Relaxed structures: Mn4ZnGaN2

In Mn4ZnGaN2, every Mn atom was replaced by Fe, Co or Ni. Each began in the structure of Mn4ZnGaN2, and the atoms and the lattice relaxed within its symmetry.

Mn4ZnGaN2 (P-6m2), spin-polarized, relaxed in PBEsol (VASP):
{"group": "P-6m2", "cell": {"a": 2.796, "c": 12.365}, "sites": [["Ga", "1d", "1/3", "2/3", 0.5], ["Mn", "2g", 0, 0, 0.338], ["Mn", "2h", "1/3", "2/3", 0.1679], ["N", "2i", "2/3", "1/3", 0.2511], ["Zn", "1a", 0, 0, 0]]}

Mn4ZnGaN2 (P-6m2), spin-polarized, relaxed in r2SCAN+rVV10 (our DFT code):
{"group": "P-6m2", "cell": {"a": 2.837, "c": 12.853}, "sites": [["Ga", "1d", "1/3", "2/3", 0.5], ["Mn", "2g", 0, 0, 0.3405], ["Mn", "2h", "1/3", "2/3", 0.1629], ["N", "2i", "2/3", "1/3", 0.2449], ["Zn", "1a", 0, 0, 0]]}

Mn4ZnGaN2 (P-6m2), spin-polarized, relaxed in HSE06 (our DFT code) (doubtful):
{"group": "P-6m2", "cell": {"a": 3.055, "c": 13.488}, "sites": [["Ga", "1d", "1/3", "2/3", 0.5], ["Mn", "2g", 0, 0, 0.3383], ["Mn", "2h", "1/3", "2/3", 0.1607], ["N", "2i", "2/3", "1/3", 0.252], ["Zn", "1a", 0, 0, 0]]}

Fe4ZnGaN2 (P-6m2), spin-polarized, relaxed in PBEsol (VASP) (doubtful: it relaxed to a cell whose proportions differ from the given one's by over 8%):
{"group": "P-6m2", "cell": {"a": 2.839, "c": 11.823}, "sites": [["Fe", "2g", 0, 0, 0.332], ["Fe", "2h", "1/3", "2/3", 0.1737], ["Ga", "1d", "1/3", "2/3", 0.5], ["N", "2i", "2/3", "1/3", 0.2494], ["Zn", "1a", 0, 0, 0]]}

Fe4ZnGaN2 (P-6m2), spin-polarized, relaxed in r2SCAN+rVV10 (our DFT code):
{"group": "P-6m2", "cell": {"a": 2.785, "c": 12.618}, "sites": [["Fe", "2g", 0, 0, 0.3391], ["Fe", "2h", "1/3", "2/3", 0.1656], ["Ga", "1d", "1/3", "2/3", 0.5], ["N", "2i", "2/3", "1/3", 0.243], ["Zn", "1a", 0, 0, 0]]}

Co4ZnGaN2 (P-6m2), relaxed in PBEsol (VASP):
{"group": "P-6m2", "cell": {"a": 2.741, "c": 12.223}, "sites": [["Co", "2g", 0, 0, 0.3383], ["Co", "2h", "1/3", "2/3", 0.1663], ["Ga", "1d", "1/3", "2/3", 0.5], ["N", "2i", "2/3", "1/3", 0.2499], ["Zn", "1a", 0, 0, 0]]}

Co4ZnGaN2 (P-6m2), relaxed in r2SCAN+rVV10 (our DFT code):
{"group": "P-6m2", "cell": {"a": 2.736, "c": 12.272}, "sites": [["Co", "2g", 0, 0, 0.3389], ["Co", "2h", "1/3", "2/3", 0.1652], ["Ga", "1d", "1/3", "2/3", 0.5], ["N", "2i", "2/3", "1/3", 0.2499], ["Zn", "1a", 0, 0, 0]]}

Co4ZnGaN2 (P-6m2), relaxed in HSE06 (our DFT code):
{"group": "P-6m2", "cell": {"a": 2.733, "c": 12.375}, "sites": [["Co", "2g", 0, 0, 0.3374], ["Co", "2h", "1/3", "2/3", 0.1657], ["Ga", "1d", "1/3", "2/3", 0.5], ["N", "2i", "2/3", "1/3", 0.2507], ["Zn", "1a", 0, 0, 0]]}

Ni4ZnGaN2 (P-6m2), relaxed in PBEsol (VASP):
{"group": "P-6m2", "cell": {"a": 2.793, "c": 12.293}, "sites": [["Ga", "1d", "1/3", "2/3", 0.5], ["N", "2i", "2/3", "1/3", 0.2492], ["Ni", "2g", 0, 0, 0.3429], ["Ni", "2h", "1/3", "2/3", 0.1639], ["Zn", "1a", 0, 0, 0]]}

Ni4ZnGaN2 (P-6m2), relaxed in r2SCAN+rVV10 (our DFT code):
{"group": "P-6m2", "cell": {"a": 2.783, "c": 12.358}, "sites": [["Ga", "1d", "1/3", "2/3", 0.5], ["N", "2i", "2/3", "1/3", 0.2494], ["Ni", "2g", 0, 0, 0.3435], ["Ni", "2h", "1/3", "2/3", 0.1633], ["Zn", "1a", 0, 0, 0]]}

Ni4ZnGaN2 (P-6m2), relaxed in HSE06 (our DFT code):
{"group": "P-6m2", "cell": {"a": 2.782, "c": 12.509}, "sites": [["Ga", "1d", "1/3", "2/3", 0.5], ["N", "2i", "2/3", "1/3", 0.2513], ["Ni", "2g", 0, 0, 0.3431], ["Ni", "2h", "1/3", "2/3", 0.1673], ["Zn", "1a", 0, 0, 0]]}
